Relaxed structures: ZnSnSbBi

The outermost plane of Bi on both faces of a (11-20) film of ZnSnSbBi was replaced by P or As. The film has 16 atoms in its cell. They relaxed, at the in-plane lattice that an earlier step gave it.

A (11-20) film of ZnSnSbBi, about 9 Å thick (on the ordered crystal's own axes), relaxed in PBEsol:
16
Lattice="7.7571 0 0 -2.6471 7.3888 0 0 0 19.7972" pbc="T T F"
Bi 6.722 1.035 6.025
Sb 1.344 4.586 6.41
Sn 1.697 7.299 7.045
Zn -0.961 3.478 7.145
Zn 7.471 0.17 8.51
Sb 2.361 0.949 8.78
Sn 2.714 3.829 8.776
Bi 5.408 4.915 8.905
Bi 6.732 1.22 10.893
Sn 4.037 0.134 11.021
Sb 1.037 4.644 11.017
Zn 6.147 3.864 11.288
Zn -2.285 7.172 12.652
Sn 3.021 3.604 12.752
Sb 2.668 0.892 13.387
Bi 5.399 4.729 13.773

A (11-20) film of ZnSnSbBi, about 9 Å thick (on the ordered crystal's own axes), relaxed in r2SCAN:
16
Lattice="7.7571 0 0 -2.6471 7.3888 0 0 0 19.7972" pbc="T T F"
Bi 6.732 1.039 5.999
Sb 1.347 4.583 6.35
Sn 1.697 7.304 6.971
Zn -0.98 3.503 7.095
Zn 7.492 0.163 8.515
Sn 2.692 3.828 8.734
Sb 2.395 0.945 8.762
Bi 5.379 4.894 8.892
Bi 6.703 1.2 10.905
Sb 1.071 4.64 11.035
Sn 4.016 0.133 11.063
Zn 6.168 3.858 11.282
Zn -2.303 7.197 12.702
Sn 3.02 3.609 12.826
Sb 2.671 0.889 13.448
Bi 5.409 4.734 13.798

A (11-20) film of ZnSnSbBi, about 9 Å thick (on the ordered crystal's own axes), with P for the outermost Bi, relaxed in PBEsol:
16
Lattice="7.7571 0 0 -2.6471 7.3888 0 0 0 20.7499" pbc="T T F"
P 6.588 0.984 6.972
Sb 1.289 4.595 7.023
Sn 1.771 7.357 7.604
Zn -1.031 3.199 7.7
Zn 7.512 0.212 8.992
Sb 2.367 1.066 9.209
Sn 2.769 3.917 9.332
Bi 5.49 4.931 9.316
Sn 4.093 0.222 11.418
Bi 6.814 1.236 11.433
Sb 1.044 4.76 11.541
Zn 6.189 3.906 11.758
Zn -2.355 6.893 13.049
Sn 3.095 3.663 13.146
Sb 2.612 0.901 13.727
P 5.264 4.678 13.778

A (11-20) film of ZnSnSbBi, about 9 Å thick (on the ordered crystal's own axes), with P for the outermost Bi, relaxed in r2SCAN:
16
Lattice="7.7571 0 0 -2.6471 7.3888 0 0 0 20.7499" pbc="T T F"
Sb 1.323 4.588 6.913
P 6.587 1.021 6.954
Sn 1.793 7.353 7.533
Zn -1.035 3.267 7.641
Zn 7.515 0.201 8.98
Sb 2.401 1.028 9.198
Sn 2.734 3.891 9.265
Bi 5.438 4.911 9.322
Bi 6.761 1.217 11.428
Sn 4.058 0.197 11.485
Sb 1.078 4.722 11.552
Zn 6.191 3.896 11.77
Zn -2.359 6.961 13.109
Sn 3.117 3.658 13.217
Sb 2.646 0.894 13.837
P 5.263 4.715 13.796

A (11-20) film of ZnSnSbBi, about 9 Å thick (on the ordered crystal's own axes), with As for the outermost Bi, relaxed in PBEsol:
16
Lattice="7.7571 0 0 -2.6471 7.3888 0 0 0 20.7499" pbc="T T F"
As 6.627 0.986 6.843
Sb 1.303 4.593 6.977
Sn 1.745 7.339 7.58
Zn -1.002 3.273 7.668
Zn 7.496 0.209 9.007
Sb 2.366 1.035 9.228
Sn 2.756 3.894 9.304
Bi 5.466 4.931 9.322
Sn 4.079 0.2 11.446
Bi 6.789 1.236 11.428
Sb 1.042 4.729 11.522
Zn 6.173 3.904 11.743
Zn -2.326 6.968 13.082
Sn 3.069 3.645 13.17
Sb 2.626 0.898 13.772
As 5.303 4.68 13.907

A (11-20) film of ZnSnSbBi, about 9 Å thick (on the ordered crystal's own axes), with As for the outermost Bi, relaxed in r2SCAN:
16
Lattice="7.7571 0 0 -2.6471 7.3888 0 0 0 20.7499" pbc="T T F"
As 6.628 1.015 6.826
Sb 1.328 4.587 6.884
Sn 1.762 7.337 7.51
Zn -1.01 3.329 7.613
Zn 7.505 0.198 9
Sb 2.398 1.008 9.214
Sn 2.724 3.876 9.247
Bi 5.421 4.91 9.323
Bi 6.745 1.215 11.427
Sn 4.048 0.182 11.503
Sb 1.075 4.702 11.536
Zn 6.182 3.892 11.75
Zn -2.334 7.023 13.137
Sn 3.086 3.643 13.24
Sb 2.651 0.892 13.866
As 5.304 4.709 13.923
